Relaxed structures: SbBN2

The amount of Se in SbBN2 was varied, by putting it in place of one N atom (site 2 of 4) in cells of 32 and 8 atoms. In each cell the atoms and the lattice relaxed.

SbBN2 (P3m1), relaxed in rev-vdW-DF2 (VASP) (doubtful):
{"group": "P3m1", "cell": {"a": 2.857, "c": 15.063}, "sites": [["B", "1a", 0, 0, 0.9873], ["B", "1b", "1/3", "2/3", 0.7877], ["N", "1b", "1/3", "2/3", 0.4705], ["N", "1b", "1/3", "2/3", 0.9851], ["N", "1c", "2/3", "1/3", 0.1767], ["N", "1c", "2/3", "1/3", 0.785], ["Sb", "1a", 0, 0, 0.551], ["Sb", "1b", "1/3", "2/3", 0.2567]]}

Se substituting for N (site 2 of 4) in SbBN2 (P3m1), 6.25% Se, relaxed in rev-vdW-DF2 (VASP) (doubtful):
{"group": "P3m1", "cell": {"a": 5.693, "c": 15.987}, "sites": [["B", "1b", "1/3", "2/3", 0.7772], ["B", "1c", "2/3", "1/3", 0.9701], ["B", "3d", 0.167, 0.3339, 0.9708], ["B", "3d", 0.3333, 0.1667, 0.7773], ["N", "1a", 0, 0, 0.7757], ["N", "1b", "1/3", "2/3", 0.4776], ["N", "1b", "1/3", "2/3", 0.97], ["N", "3d", 0.0001, 0.5001, 0.7757], ["N", "3d", 0.3248, 0.1624, 0.4728], ["N", "3d", 0.3342, 0.1671, 0.9687], ["N", "3d", 0.5016, 0.0031, 0.2098], ["Sb", "1b", "1/3", "2/3", 0.2837], ["Sb", "1c", "2/3", "1/3", 0.5441], ["Sb", "3d", 0.1659, 0.3319, 0.5532], ["Sb", "3d", 0.3339, 0.1669, 0.2895], ["Se", "1a", 0, 0, 0.1482]]}

Se substituting for N (site 2 of 4) in SbBN2 (P3m1), 25% Se, relaxed in rev-vdW-DF2 (VASP) (doubtful):
8
Lattice="2.8171 0 0 -1.4086 2.4397 0 0 0 16.2775" pbc="T T T"
Se 1.409 0.813 2.666
Sb 0 1.626 5.597
N 0 1.626 7.709
Sb 0 0 9.095
N 1.409 0.813 12.519
B 0 1.626 12.536
B 0 0 15.643
N 0 1.626 15.623
